Orthorhombic HfTaSi4 from first principles

This crystal was derived from TiTaSi4 (Amm2; itself made from TiSi2 by substitution) by replacing Ti by Hf.

GPAW relaxed the cell in PBEsol, with GPAW's PBE PAW data sets, plane waves to 550 eV, Gaussian smearing of 0.1 eV. A copy was also relaxed with the machine-learned potential PET-OMAD-S.

Computing times, on virtual CPUs of a shared server
Method | k-points | One run
PBEsol (GPAW) | 11×10×11 | 4.4 min on 4 CPUs
r2SCAN (VASP) | 11×10×11 | not given
PET-OMAD-S | n/a | under 1 s on 1 CPU
One run is the wall time to compute the 6-atom cell from scratch, at fixed geometry with those k-points, plus any analysis of its bands, orbitals and charges, which differs between methods.

The density of states is a broadened average over interpolated bands, and can be 20% or more from the value at the Fermi level itself.

{"space_group": "Amm2 (No. 38)", "abc_angstrom": [3.627, 3.609, 14.06], "angles": [90, 90, 90], "sites": [["Si", "2b", 0.5, 0, 0.5535], ["Si", "2a", 0, 0, 0.4396], ["Si", "2b", 0.5, 0, 0.2529], ["Si", "2a", 0, 0, 0.7534], ["Hf", "2a", 0, 0, 0.1057], ["Ta", "2b", 0.5, 0, 0.8949]]}

At 0 K, PET-OMAD-S finds no imaginary vibration in a supercell of 24 atoms.

Property | Method and value
Formation energy (eV/atom) | PBEsol gives −0.495, PET-OMAD-S gives −0.534
Volume per atom (Å³) | PBEsol gives 15.34, PET-OMAD-S gives 15.21
Bulk modulus (GPa) | PET-OMAD-S gives 149
Density of states at E_F (states/eV per atom) | PBEsol gives 0.44

It has no band gap in PBEsol, and the states at the Fermi level are mainly Ta d, Si p and Hf d.